Relaxed structures: Ga6NP4As

Hydrostatic pressure was applied to Ga6NP4As. The atoms and the lattice relaxed at each pressure.

Ga6NP4As (P3m1), unstable to distortion according to a learned potential, relaxed in r2SCAN (VASP):
{"group": "P3m1", "cell": {"a": 3.777, "c": 18.595}, "sites": [["As", "1b", "1/3", "2/3", 0.451], ["Ga", "1b", "1/3", "2/3", 0.0162], ["Ga", "1b", "1/3", "2/3", 0.3193], ["Ga", "1b", "1/3", "2/3", 0.6723], ["Ga", "1c", "2/3", "1/3", 0.1486], ["Ga", "1c", "2/3", "1/3", 0.5015], ["Ga", "1c", "2/3", "1/3", 0.8437], ["N", "1b", "1/3", "2/3", 0.1217], ["P", "1b", "1/3", "2/3", 0.7993], ["P", "1c", "2/3", "1/3", 0.276], ["P", "1c", "2/3", "1/3", 0.6279], ["P", "1c", "2/3", "1/3", 0.9704]]}

Ga6NP4As (P3m1), unstable to distortion according to a learned potential, relaxed in PBEsol (VASP):
{"group": "P3m1", "cell": {"a": 3.766, "c": 18.565}, "sites": [["As", "1b", "1/3", "2/3", 0.4506], ["Ga", "1b", "1/3", "2/3", 0.0165], ["Ga", "1b", "1/3", "2/3", 0.3188], ["Ga", "1b", "1/3", "2/3", 0.6727], ["Ga", "1c", "2/3", "1/3", 0.148], ["Ga", "1c", "2/3", "1/3", 0.5019], ["Ga", "1c", "2/3", "1/3", 0.8439], ["N", "1b", "1/3", "2/3", 0.1219], ["P", "1b", "1/3", "2/3", 0.7994], ["P", "1c", "2/3", "1/3", 0.2756], ["P", "1c", "2/3", "1/3", 0.6281], ["P", "1c", "2/3", "1/3", 0.9706]]}

Ga6NP4As (P3m1), unstable to distortion according to a learned potential, relaxed in optPBE-vdW (VASP):
{"group": "P3m1", "cell": {"a": 3.83, "c": 18.883}, "sites": [["As", "1b", "1/3", "2/3", 0.451], ["Ga", "1b", "1/3", "2/3", 0.0159], ["Ga", "1b", "1/3", "2/3", 0.3189], ["Ga", "1b", "1/3", "2/3", 0.6728], ["Ga", "1c", "2/3", "1/3", 0.1483], ["Ga", "1c", "2/3", "1/3", 0.5021], ["Ga", "1c", "2/3", "1/3", 0.8438], ["N", "1b", "1/3", "2/3", 0.1212], ["P", "1b", "1/3", "2/3", 0.7994], ["P", "1c", "2/3", "1/3", 0.2759], ["P", "1c", "2/3", "1/3", 0.6283], ["P", "1c", "2/3", "1/3", 0.9703]]}

Ga6NP4As (P3m1), at 2.5 GPa, relaxed in r2SCAN (VASP):
{"group": "P3m1", "cell": {"a": 3.742, "c": 18.451}, "sites": [["As", "1b", "1/3", "2/3", 0.4507], ["Ga", "1b", "1/3", "2/3", 0.0164], ["Ga", "1b", "1/3", "2/3", 0.3193], ["Ga", "1b", "1/3", "2/3", 0.6724], ["Ga", "1c", "2/3", "1/3", 0.1486], ["Ga", "1c", "2/3", "1/3", 0.5016], ["Ga", "1c", "2/3", "1/3", 0.8438], ["N", "1b", "1/3", "2/3", 0.1222], ["P", "1b", "1/3", "2/3", 0.7991], ["P", "1c", "2/3", "1/3", 0.2758], ["P", "1c", "2/3", "1/3", 0.6278], ["P", "1c", "2/3", "1/3", 0.9704]]}

Ga6NP4As (P3m1), at 2.5 GPa, relaxed in PBEsol (VASP):
{"group": "P3m1", "cell": {"a": 3.731, "c": 18.418}, "sites": [["As", "1b", "1/3", "2/3", 0.4503], ["Ga", "1b", "1/3", "2/3", 0.0167], ["Ga", "1b", "1/3", "2/3", 0.3189], ["Ga", "1b", "1/3", "2/3", 0.6728], ["Ga", "1c", "2/3", "1/3", 0.1479], ["Ga", "1c", "2/3", "1/3", 0.502], ["Ga", "1c", "2/3", "1/3", 0.844], ["N", "1b", "1/3", "2/3", 0.1224], ["P", "1b", "1/3", "2/3", 0.7993], ["P", "1c", "2/3", "1/3", 0.2754], ["P", "1c", "2/3", "1/3", 0.628], ["P", "1c", "2/3", "1/3", 0.9705]]}

Ga6NP4As (P3m1), at 2.5 GPa, relaxed in optPBE-vdW (VASP):
{"group": "P3m1", "cell": {"a": 3.789, "c": 18.708}, "sites": [["As", "1b", "1/3", "2/3", 0.4507], ["Ga", "1b", "1/3", "2/3", 0.0161], ["Ga", "1b", "1/3", "2/3", 0.3189], ["Ga", "1b", "1/3", "2/3", 0.6728], ["Ga", "1c", "2/3", "1/3", 0.1483], ["Ga", "1c", "2/3", "1/3", 0.5022], ["Ga", "1c", "2/3", "1/3", 0.8439], ["N", "1b", "1/3", "2/3", 0.1217], ["P", "1b", "1/3", "2/3", 0.7993], ["P", "1c", "2/3", "1/3", 0.2757], ["P", "1c", "2/3", "1/3", 0.6282], ["P", "1c", "2/3", "1/3", 0.9703]]}

Ga6NP4As (P3m1), at 5 GPa, relaxed in r2SCAN (VASP):
{"group": "P3m1", "cell": {"a": 3.711, "c": 18.325}, "sites": [["As", "1b", "1/3", "2/3", 0.4504], ["Ga", "1b", "1/3", "2/3", 0.0166], ["Ga", "1b", "1/3", "2/3", 0.3193], ["Ga", "1b", "1/3", "2/3", 0.6724], ["Ga", "1c", "2/3", "1/3", 0.1486], ["Ga", "1c", "2/3", "1/3", 0.5016], ["Ga", "1c", "2/3", "1/3", 0.8438], ["N", "1b", "1/3", "2/3", 0.1226], ["P", "1b", "1/3", "2/3", 0.799], ["P", "1c", "2/3", "1/3", 0.2757], ["P", "1c", "2/3", "1/3", 0.6276], ["P", "1c", "2/3", "1/3", 0.9703]]}

Ga6NP4As (P3m1), at 5 GPa, relaxed in PBEsol (VASP):
{"group": "P3m1", "cell": {"a": 3.699, "c": 18.289}, "sites": [["As", "1b", "1/3", "2/3", 0.45], ["Ga", "1b", "1/3", "2/3", 0.0168], ["Ga", "1b", "1/3", "2/3", 0.3189], ["Ga", "1b", "1/3", "2/3", 0.6728], ["Ga", "1c", "2/3", "1/3", 0.1479], ["Ga", "1c", "2/3", "1/3", 0.502], ["Ga", "1c", "2/3", "1/3", 0.8441], ["N", "1b", "1/3", "2/3", 0.1228], ["P", "1b", "1/3", "2/3", 0.7992], ["P", "1c", "2/3", "1/3", 0.2752], ["P", "1c", "2/3", "1/3", 0.6279], ["P", "1c", "2/3", "1/3", 0.9704]]}

Ga6NP4As (P3m1), at 5 GPa, relaxed in optPBE-vdW (VASP):
{"group": "P3m1", "cell": {"a": 3.753, "c": 18.557}, "sites": [["As", "1b", "1/3", "2/3", 0.4503], ["Ga", "1b", "1/3", "2/3", 0.0162], ["Ga", "1b", "1/3", "2/3", 0.3189], ["Ga", "1b", "1/3", "2/3", 0.6729], ["Ga", "1c", "2/3", "1/3", 0.1482], ["Ga", "1c", "2/3", "1/3", 0.5022], ["Ga", "1c", "2/3", "1/3", 0.844], ["N", "1b", "1/3", "2/3", 0.1222], ["P", "1b", "1/3", "2/3", 0.7992], ["P", "1c", "2/3", "1/3", 0.2755], ["P", "1c", "2/3", "1/3", 0.6281], ["P", "1c", "2/3", "1/3", 0.9702]]}

Ga6NP4As (P3m1), at 7.5 GPa, relaxed in r2SCAN (VASP):
{"group": "P3m1", "cell": {"a": 3.683, "c": 18.214}, "sites": [["As", "1b", "1/3", "2/3", 0.4501], ["Ga", "1b", "1/3", "2/3", 0.0168], ["Ga", "1b", "1/3", "2/3", 0.3193], ["Ga", "1b", "1/3", "2/3", 0.6725], ["Ga", "1c", "2/3", "1/3", 0.1486], ["Ga", "1c", "2/3", "1/3", 0.5016], ["Ga", "1c", "2/3", "1/3", 0.8439], ["N", "1b", "1/3", "2/3", 0.123], ["P", "1b", "1/3", "2/3", 0.7989], ["P", "1c", "2/3", "1/3", 0.2755], ["P", "1c", "2/3", "1/3", 0.6275], ["P", "1c", "2/3", "1/3", 0.9703]]}

Ga6NP4As (P3m1), at 7.5 GPa, relaxed in PBEsol (VASP):
{"group": "P3m1", "cell": {"a": 3.67, "c": 18.175}, "sites": [["As", "1b", "1/3", "2/3", 0.4498], ["Ga", "1b", "1/3", "2/3", 0.017], ["Ga", "1b", "1/3", "2/3", 0.3189], ["Ga", "1b", "1/3", "2/3", 0.6729], ["Ga", "1c", "2/3", "1/3", 0.1479], ["Ga", "1c", "2/3", "1/3", 0.5021], ["Ga", "1c", "2/3", "1/3", 0.8442], ["N", "1b", "1/3", "2/3", 0.1232], ["P", "1b", "1/3", "2/3", 0.7991], ["P", "1c", "2/3", "1/3", 0.275], ["P", "1c", "2/3", "1/3", 0.6278], ["P", "1c", "2/3", "1/3", 0.9703]]}

Ga6NP4As (P3m1), at 7.5 GPa, relaxed in optPBE-vdW (VASP):
{"group": "P3m1", "cell": {"a": 3.721, "c": 18.425}, "sites": [["As", "1b", "1/3", "2/3", 0.4501], ["Ga", "1b", "1/3", "2/3", 0.0164], ["Ga", "1b", "1/3", "2/3", 0.3189], ["Ga", "1b", "1/3", "2/3", 0.6729], ["Ga", "1c", "2/3", "1/3", 0.1482], ["Ga", "1c", "2/3", "1/3", 0.5023], ["Ga", "1c", "2/3", "1/3", 0.844], ["N", "1b", "1/3", "2/3", 0.1226], ["P", "1b", "1/3", "2/3", 0.7991], ["P", "1c", "2/3", "1/3", 0.2753], ["P", "1c", "2/3", "1/3", 0.628], ["P", "1c", "2/3", "1/3", 0.9701]]}

Ga6NP4As (P3m1), at 10 GPa, relaxed in r2SCAN (VASP):
{"group": "P3m1", "cell": {"a": 3.657, "c": 18.113}, "sites": [["As", "1b", "1/3", "2/3", 0.45], ["Ga", "1b", "1/3", "2/3", 0.0167], ["Ga", "1b", "1/3", "2/3", 0.3193], ["Ga", "1b", "1/3", "2/3", 0.6727], ["Ga", "1c", "2/3", "1/3", 0.1484], ["Ga", "1c", "2/3", "1/3", 0.5019], ["Ga", "1c", "2/3", "1/3", 0.844], ["N", "1b", "1/3", "2/3", 0.1231], ["P", "1b", "1/3", "2/3", 0.7989], ["P", "1c", "2/3", "1/3", 0.2753], ["P", "1c", "2/3", "1/3", 0.6276], ["P", "1c", "2/3", "1/3", 0.9701]]}

Ga6NP4As (P3m1), at 10 GPa, relaxed in PBEsol (VASP):
{"group": "P3m1", "cell": {"a": 3.643, "c": 18.072}, "sites": [["As", "1b", "1/3", "2/3", 0.4495], ["Ga", "1b", "1/3", "2/3", 0.0171], ["Ga", "1b", "1/3", "2/3", 0.3189], ["Ga", "1b", "1/3", "2/3", 0.673], ["Ga", "1c", "2/3", "1/3", 0.1478], ["Ga", "1c", "2/3", "1/3", 0.5022], ["Ga", "1c", "2/3", "1/3", 0.8443], ["N", "1b", "1/3", "2/3", 0.1235], ["P", "1b", "1/3", "2/3", 0.799], ["P", "1c", "2/3", "1/3", 0.2748], ["P", "1c", "2/3", "1/3", 0.6277], ["P", "1c", "2/3", "1/3", 0.9702]]}

Ga6NP4As (P3m1), at 10 GPa, relaxed in optPBE-vdW (VASP):
{"group": "P3m1", "cell": {"a": 3.692, "c": 18.307}, "sites": [["As", "1b", "1/3", "2/3", 0.4498], ["Ga", "1b", "1/3", "2/3", 0.0166], ["Ga", "1b", "1/3", "2/3", 0.319], ["Ga", "1b", "1/3", "2/3", 0.673], ["Ga", "1c", "2/3", "1/3", 0.1482], ["Ga", "1c", "2/3", "1/3", 0.5024], ["Ga", "1c", "2/3", "1/3", 0.8441], ["N", "1b", "1/3", "2/3", 0.123], ["P", "1b", "1/3", "2/3", 0.799], ["P", "1c", "2/3", "1/3", 0.2751], ["P", "1c", "2/3", "1/3", 0.6279], ["P", "1c", "2/3", "1/3", 0.9701]]}
